Computed properties of BaCuSi2 (R-3m)

This crystal was built from BaRhSi2 (R-3m) by replacing Rh by Cu.

How was it computed?
The geometry is from r2SCAN (our DFT code, 500 eV cutoff) under symmetry constraints. Values from PBEsol (our DFT code) follow a separate relaxation.

Computing times, on virtual CPUs of a shared AMD EPYC server
Method | k-points | One run
r2SCAN (our DFT code) | 10×10×10 | 44 s on 1 CPU
PBEsol (our DFT code) | 10×10×10 | 31 s on 1 CPU
SCAN (GPAW) | 10×10×10 | not given
M06-SX (VASP) | 8×8×8 | not given
HSE06 (our DFT code) | 8×8×8 | 42 s on 4 CPUs
One run is the wall time to compute the 4-atom cell from scratch, at fixed geometry with those k-points, plus any analysis of its bands, orbitals and charges, which differs between methods. M06-SX (VASP) takes its exact exchange from every second k-point along each axis.

The plasma energy is the unscreened one, from the bands' slopes on the Fermi surface, which was sampled on a fine grid of its own, and not on the k-mesh. It is not the plasmon's energy, which is shifted by transitions between bands. Among metals that have been measured, Drude fits to optical data mostly come within 10% of such values for simple and noble metals. They are up to about 40% lower for transition metals and their compounds, and lower still for strongly correlated ones. The mean over directions is a root mean square. The resistivity is only the part that phonons cause in a perfect, ordered crystal, by the Boltzmann equation with harmonic phonons and no thermal expansion. In tests, half of 74 compounds measured 1.1 to 2 times r2SCAN's value, or 1.2 to 2.1 times PBEsol's, in part from their defects. A quarter measured more, carbides often several times as much, and a few about a third less than was computed. The mean over directions is the inverse of the mean conductivity, and is near a polycrystal's value.

Where are the atoms?
The crystal is trigonal (R-3m). Its primitive cell in extended XYZ format, in Å:
4
Lattice="2.0041 3.4713 0 -2.0041 3.4713 0 0 -2.3142 6.1677" pbc="T T T"
Si 0 0 3.802
Si 0 4.628 2.366
Cu 0 2.314 3.084
Ba 0 0 0

What does the calculation predict?
Property | Method and value
Formation energy (eV/atom) | r2SCAN gives −0.287, PBEsol gives −0.328
Volume per atom (Å³) | r2SCAN gives 21.45, PBEsol gives 20.81
Resistivity from phonons at 300 K (mean over directions), in μΩ cm | r2SCAN gives 35.5, PBEsol gives 34.5
Drude plasma energy (mean over directions), in eV | r2SCAN gives 3.93, PBEsol gives 4.06

It has no band gap in r2SCAN. It has none in M06-SX or HSE06 either.

What is known of its stability?
At 0 K, r2SCAN finds no imaginary vibration in a supercell of 256 atoms.